Relaxed structures: GaAl3O6

In GaAl3O6, one Al atom in 12 (site 3 of 3) was replaced by Si, Zn or Zr. All runs used one cell of 40 atoms, in which the atoms and the lattice relaxed.

Si substituting for Al (site 3 of 3) in GaAl3O6 (R3), 1 in 12, relaxed in LDA (VASP):
{"group": "R3", "cell": {"a": 9.627, "c": 13.054}, "sites": [["Al", "3a", 0, 0, 0.1426], ["Al", "3a", 0, 0, 0.6518], ["Al", "9b", 0.0011, 0.5021, 0.1466], ["Al", "9b", 0.0012, 0.5009, 0.3518], ["Al", "9b", 0.0022, 0.5005, 0.6523], ["Ga", "3a", 0, 0, 0.8595], ["Ga", "9b", 0.0016, 0.5017, 0.8636], ["O", "9b", 0.0124, 0.1783, 0.0803], ["O", "9b", 0.0132, 0.6784, 0.0805], ["O", "9b", 0.0232, 0.3429, 0.5828], ["O", "9b", 0.0234, 0.8436, 0.5834], ["O", "9b", 0.1501, 0.138, 0.2526], ["O", "9b", 0.1567, 0.679, 0.5831], ["O", "9b", 0.1584, 0.0042, 0.7468], ["O", "9b", 0.1662, 0.0049, 0.409], ["Si", "3a", 0, 0, 0.348]]}

Zn substituting for Al (site 3 of 3) in GaAl3O6 (R3), 1 in 12, spin-polarized, relaxed in LDA (VASP):
{"group": "R3", "cell": {"a": 9.629, "c": 13.056}, "sites": [["Al", "3a", 0, 0, 0.1493], ["Al", "3a", 0, 0, 0.6507], ["Al", "9b", 0.0007, 0.5008, 0.6509], ["Al", "9b", 0.1664, 0.3337, 0.6855], ["Al", "9b", 0.1677, 0.8314, 0.4807], ["Ga", "3a", 0, 0, 0.8581], ["Ga", "9b", 0.1658, 0.3345, 0.1918], ["O", "9b", 0.0117, 0.1747, 0.08], ["O", "9b", 0.0121, 0.6754, 0.0792], ["O", "9b", 0.0213, 0.8415, 0.5825], ["O", "9b", 0.0215, 0.3418, 0.5844], ["O", "9b", 0.1537, 0.4744, 0.0829], ["O", "9b", 0.1547, 0.0008, 0.7474], ["O", "9b", 0.1591, 0.1496, 0.2456], ["O", "9b", 0.16, 0.6804, 0.5831], ["Zn", "3a", 0, 0, 0.3595]]}

Zr substituting for Al (site 3 of 3) in GaAl3O6 (R3), 1 in 12, spin-polarized, relaxed in LDA (VASP):
{"group": "R3", "cell": {"a": 9.725, "c": 13.075}, "sites": [["Al", "3a", 0, 0, 0.1451], ["Al", "3a", 0, 0, 0.65], ["Al", "9b", 0.0001, 0.4996, 0.3527], ["Al", "9b", 0.0084, 0.5044, 0.6509], ["Al", "9b", 0.1698, 0.8292, 0.4811], ["Ga", "3a", 0, 0, 0.8573], ["Ga", "9b", 0.0026, 0.4989, 0.8606], ["O", "9b", 0.0003, 0.153, 0.7466], ["O", "9b", 0.0094, 0.1707, 0.0794], ["O", "9b", 0.0121, 0.6743, 0.0776], ["O", "9b", 0.0216, 0.8431, 0.5797], ["O", "9b", 0.0238, 0.3438, 0.5852], ["O", "9b", 0.142, 0.4623, 0.0843], ["O", "9b", 0.161, 0.148, 0.2468], ["O", "9b", 0.1611, 0.6813, 0.5822], ["Zr", "3a", 0, 0, 0.3663]]}
